Relaxed structures: HfO2

Sheets with different numbers of (0001) layers were taken from layered HfO2, stacked as in the bulk. Each sheet stands free in vacuum, and its atoms and in-plane lattice relaxed.

A sheet of HfO2 (P-3m1), 1 layer, relaxed in PBE+D3(BJ) (VASP):
3
Lattice="3.2297 0 0 -1.6148 2.797 0 0 0 14.9312" pbc="T T F"
O 0 1.865 6.498
Hf 0 0 7.466
O 1.615 0.932 8.433

A sheet of HfO2 (P-3m1), 2 layers, relaxed in PBE+D3(BJ) (VASP):
6
Lattice="3.2282 0 0 -1.6141 2.7957 0 0 0 19.5646" pbc="T T F"
O 0 1.864 6.462
Hf 0 0 7.43
O 1.614 0.932 8.396
O 0 1.864 11.168
Hf 0 0 12.135
O 1.614 0.932 13.103

A sheet of HfO2 (P-3m1), 3 layers, relaxed in PBE+D3(BJ) (VASP):
9
Lattice="3.2277 0 0 -1.6138 2.7953 0 0 0 24.198" pbc="T T F"
O 0 1.864 6.449
Hf 0 0 7.418
O 1.614 0.932 8.384
O 0 1.864 11.133
Hf 0 0 12.099
O 1.614 0.932 13.065
O 0 1.864 15.814
Hf 0 0 16.78
O 1.614 0.932 17.749
